Relaxed structures: CdZn2STe2

One point defect at a time was put into CdZn2STe2: Cd-on-Zn antisite; Te-on-Cd antisite. The perfect cell has 24 atoms. Its lattice was held, and the atoms relaxed.

CdZn2STe2 (C222), relaxed in r2SCAN+D3(BJ)-ATM:
{"group": "C222", "cell": {"a": 4.201, "b": 7.199, "c": 9.668}, "sites": [["Cd", "2b", 0, 0.5, 0], ["S", "2c", 0, 0.5, 0.5], ["Te", "4k", 0.25, 0.25, 0.1949], ["Zn", "4k", 0.25, 0.25, 0.637]]}

A neutral Cd-on-Zn antisite in CdZn2STe2 (C222), 24-atom cell, relaxed in r2SCAN:
24
Lattice="4.2244 -7.2372 0 -4.2244 -7.2372 0 -4.2244 0 -9.7036" pbc="T T T"
Cd -2.114 -7.266 -9.674
Cd -4.223 -3.59 -9.674
Te -5.281 -9.047 -7.886
Te -3.168 -12.665 -7.767
Te -1.056 -9.047 -7.775
Te -3.168 -5.428 -7.833
Zn -3.212 -8.994 -6.198
Zn -5.255 -5.461 -6.203
Zn -1.081 -5.395 -6.203
Zn -3.125 -1.862 -6.198
S -6.238 -7.327 -4.918
S -0.099 -3.529 -4.918
S -2.105 -7.213 -4.849
S -4.232 -3.643 -4.849
Zn -1.056 -9.047 -3.533
Zn -3.168 -5.428 -3.539
Cd 1.056 -5.428 -3.504
Zn -1.056 -1.809 -3.516
Te -3.163 -9.087 -1.908
Te 1.051 -9.006 -1.908
Te -0.947 -12.72 -1.795
Te -1.165 -5.373 -1.795
Cd 0.085 -10.845 0.001
Cd -2.198 -7.248 0.001

A neutral Cd-on-Zn antisite in CdZn2STe2 (C222), 24-atom cell, relaxed in PBEsol:
24
Lattice="4.1989 -7.1654 0 -4.1989 -7.1654 0 -4.1989 0 -9.5516" pbc="T T T"
Cd -2.096 -7.197 -9.519
Cd -4.203 -3.552 -9.519
Te -5.249 -8.957 -7.755
Te -3.149 -5.374 -7.708
Te -3.149 -12.539 -7.642
Te -1.05 -8.957 -7.64
Zn -3.195 -8.9 -6.089
Zn -5.223 -5.406 -6.093
Zn -1.075 -5.342 -6.093
Zn -3.103 -1.848 -6.089
S -6.205 -7.249 -4.841
S -2.095 -7.145 -4.778
S -4.203 -3.603 -4.778
S -0.094 -3.499 -4.841
Zn -1.05 -8.957 -3.497
Zn -3.149 -5.374 -3.505
Zn -1.05 -1.791 -3.465
Cd 1.05 -5.374 -3.447
Te -3.141 -9.001 -1.885
Te 1.041 -8.913 -1.885
Te -0.934 -12.6 -1.774
Te -1.165 -5.313 -1.774
Cd 0.091 -10.736 -0.001
Cd -2.19 -7.177 -0.001

A neutral Cd-on-Zn antisite in CdZn2STe2 (C222), 24-atom cell, relaxed in r2SCAN+D3(BJ)-ATM:
24
Lattice="4.2006 -7.1989 0 -4.2006 -7.1989 0 -4.2006 0 -9.6682" pbc="T T T"
Cd -2.103 -7.229 -9.637
Cd -4.198 -3.57 -9.637
Te -5.251 -8.999 -7.857
Te -3.15 -5.399 -7.803
Te -3.15 -12.598 -7.736
Te -1.05 -8.999 -7.743
Zn -3.196 -8.944 -6.173
Zn -5.225 -5.432 -6.177
Zn -1.076 -5.367 -6.177
Zn -3.105 -1.854 -6.173
S -6.2 -7.288 -4.901
S -0.1 -3.51 -4.901
S -2.093 -7.175 -4.832
S -4.208 -3.623 -4.832
Zn -1.05 -8.999 -3.528
Zn -3.15 -5.399 -3.528
Cd 1.05 -5.399 -3.496
Zn -1.05 -1.8 -3.5
Te -3.142 -9.042 -1.904
Te 1.042 -8.955 -1.904
Te -0.941 -12.654 -1.789
Te -1.159 -5.343 -1.789
Cd 0.09 -10.787 0
Cd -2.19 -7.21 0

A neutral Te-on-Cd antisite in CdZn2STe2 (C222), 24-atom cell, relaxed in r2SCAN:
{"group": "F222", "cell": {"a": 8.449, "b": 14.474, "c": 19.407}, "sites": [["Cd", "4b", 0, 0, 0.5], ["Cd", "8h", 0.25, 0.25, 0.0031], ["S", "4c", 0.25, 0.25, 0.25], ["S", "4d", 0.25, 0.25, 0.75], ["S", "8g", 0, 0, 0.2528], ["Te", "4a", 0, 0, 0], ["Te", "16k", 0.1102, 0.1389, 0.8968], ["Te", "16k", 0.1295, 0.1205, 0.4025], ["Zn", "16k", 0.1249, 0.1271, 0.6788], ["Zn", "16k", 0.1297, 0.1231, 0.1868]]}

A neutral Te-on-Cd antisite in CdZn2STe2 (C222), 24-atom cell, relaxed in PBEsol:
{"group": "F222", "cell": {"a": 8.398, "b": 14.331, "c": 19.103}, "sites": [["Cd", "4c", 0.25, 0.25, 0.25], ["Cd", "8g", 0, 0, 0.2461], ["S", "4a", 0, 0, 0], ["S", "4b", 0, 0, 0.5], ["S", "8h", 0.25, 0.25, 0.0043], ["Te", "4d", 0.25, 0.25, 0.75], ["Te", "16k", 0.1177, 0.1308, 0.1521], ["Te", "16k", 0.1406, 0.1095, 0.6466], ["Zn", "16k", 0.1211, 0.1282, 0.9386], ["Zn", "16k", 0.1257, 0.1214, 0.4279]]}

A neutral Te-on-Cd antisite in CdZn2STe2 (C222), 24-atom cell, relaxed in r2SCAN+D3(BJ)-ATM:
{"group": "F222", "cell": {"a": 8.401, "b": 14.398, "c": 19.336}, "sites": [["Cd", "4b", 0, 0, 0.5], ["Cd", "8h", 0.25, 0.25, 0.0032], ["S", "4c", 0.25, 0.25, 0.25], ["S", "4d", 0.25, 0.25, 0.75], ["S", "8g", 0, 0, 0.2529], ["Te", "4a", 0, 0, 0], ["Te", "16k", 0.1099, 0.1391, 0.8967], ["Te", "16k", 0.1297, 0.1204, 0.4024], ["Zn", "16k", 0.125, 0.1271, 0.6788], ["Zn", "16k", 0.1298, 0.1228, 0.187]]}
